Relaxed structures: PdTeSe

A uniaxial stress strained PdTeSe along [001]. Positive strain is tensile. The atoms and the rest of the lattice relaxed, so that the only stress is the imposed one.

PdTeSe (P21/c), relaxed in PBEsol (CP2K) (doubtful: this method may have relaxed the cell to another structure than the given one):
{"group": "P2_1/c", "cell": {"a": 6.427, "b": 6.394, "c": 6.464, "beta": 93.9}, "sites": [["Pd", "2a", 0, 0, 0], ["Pd", "2d", 0.5, 0, 0.5], ["Se", "4e", 0.1284, 0.1357, 0.3695], ["Te", "4e", 0.3618, 0.6252, 0.3624]]}

PdTeSe (P21/c), -0.8% uniaxial strain along [001], relaxed in PBE (VASP):
{"group": "P2_1/c", "cell": {"a": 6.796, "b": 6.358, "c": 6.445, "beta": 90.96}, "sites": [["Pd", "2a", 0, 0, 0], ["Pd", "2d", 0.5, 0, 0.5], ["Se", "4e", 0.0983, 0.6141, 0.1126], ["Te", "4e", 0.3732, 0.1209, 0.1243]]}

PdTeSe (P21/c), -0.8% uniaxial strain along [001], relaxed in PBEsol (CP2K) (doubtful: this method may have relaxed the cell to another structure than the given one):
{"group": "P2_1/c", "cell": {"a": 6.446, "b": 6.412, "c": 6.413, "beta": 93.9}, "sites": [["Pd", "2a", 0, 0, 0], ["Pd", "2d", 0.5, 0, 0.5], ["Se", "4e", 0.1289, 0.1359, 0.37], ["Te", "4e", 0.3614, 0.6256, 0.3632]]}

PdTeSe (P21/c), +0.8% uniaxial strain along [001], relaxed in PBE (VASP):
{"group": "P2_1/c", "cell": {"a": 6.673, "b": 6.361, "c": 6.549, "beta": 90.66}, "sites": [["Pd", "2a", 0, 0, 0], ["Pd", "2d", 0.5, 0, 0.5], ["Se", "4e", 0.1013, 0.6151, 0.1096], ["Te", "4e", 0.3732, 0.121, 0.1261]]}

PdTeSe (P21/c), +0.8% uniaxial strain along [001], relaxed in PBEsol (CP2K) (doubtful: this method may have relaxed the cell to another structure than the given one):
{"group": "P2_1/c", "cell": {"a": 6.407, "b": 6.378, "c": 6.517, "beta": 93.88}, "sites": [["Pd", "2a", 0, 0, 0], ["Pd", "2d", 0.5, 0, 0.5], ["Se", "4e", 0.1279, 0.1355, 0.3689], ["Te", "4e", 0.3623, 0.6248, 0.3617]]}

PdTeSe (P21/c), +1.6% uniaxial strain along [001], relaxed in PBE (VASP):
{"group": "P2_1/c", "cell": {"a": 6.615, "b": 6.362, "c": 6.601, "beta": 90.44}, "sites": [["Pd", "2a", 0, 0, 0], ["Pd", "2d", 0.5, 0, 0.5], ["Se", "4e", 0.1031, 0.6158, 0.1077], ["Te", "4e", 0.3733, 0.1209, 0.1269]]}

PdTeSe (P21/c), +1.6% uniaxial strain along [001], relaxed in PBEsol (CP2K) (doubtful: this method may have relaxed the cell to another structure than the given one):
{"group": "P2_1/c", "cell": {"a": 6.388, "b": 6.362, "c": 6.568, "beta": 93.87}, "sites": [["Pd", "2a", 0, 0, 0], ["Pd", "2d", 0.5, 0, 0.5], ["Se", "4e", 0.1273, 0.1354, 0.3689], ["Te", "4e", 0.3629, 0.6244, 0.3612]]}

PdTeSe (P21/c), +1.6% uniaxial strain along [001], other dimensions held, relaxed in PBE (VASP):
{"group": "P2_1/c", "cell": {"a": 6.73, "b": 6.363, "c": 6.6, "beta": 90.82}, "sites": [["Pd", "2a", 0, 0, 0], ["Pd", "2d", 0.5, 0, 0.5], ["Se", "4e", 0.0993, 0.6153, 0.109], ["Te", "4e", 0.3741, 0.1202, 0.1259]]}

PdTeSe (P21/c), +1.6% uniaxial strain along [001], other dimensions held, relaxed in PBEsol (CP2K) (doubtful: this method may have relaxed the cell to another structure than the given one):
{"group": "P2_1/c", "cell": {"a": 6.426, "b": 6.394, "c": 6.568, "beta": 93.88}, "sites": [["Pd", "2a", 0, 0, 0], ["Pd", "2d", 0.5, 0, 0.5], ["Se", "4e", 0.1274, 0.1351, 0.3694], ["Te", "4e", 0.3628, 0.6243, 0.3619]]}
